Relaxed structures: MgLa2TiO6

In MgLa2TiO6, every Mg atom was replaced by Ca or Zn. Each began in the structure of MgLa2TiO6, and the atoms and the lattice relaxed within its symmetry.

MgLa2TiO6 (R-3), relaxed in PBE (VASP):
{"group": "R-3", "cell": {"a": 5.63, "c": 13.546}, "sites": [["La", "6c", 0, 0, 0.2499], ["Mg", "3b", 0, 0, 0.5], ["O", "18f", 0.0107, 0.5803, 0.7488], ["Ti", "3a", 0, 0, 0]]}

CaLa2TiO6 (R-3), relaxed in PBE (VASP):
{"group": "R-3", "cell": {"a": 5.9, "c": 13.883}, "sites": [["Ca", "3b", 0, 0, 0.5], ["La", "6c", 0, 0, 0.237], ["O", "18f", 0.0403, 0.6215, 0.7503], ["Ti", "3a", 0, 0, 0]]}

ZnLa2TiO6 (R-3), relaxed in PBE (VASP):
{"group": "R-3", "cell": {"a": 5.676, "c": 13.554}, "sites": [["La", "6c", 0, 0, 0.2496], ["O", "18f", 0.0155, 0.5885, 0.7486], ["Ti", "3a", 0, 0, 0], ["Zn", "3b", 0, 0, 0.5]]}
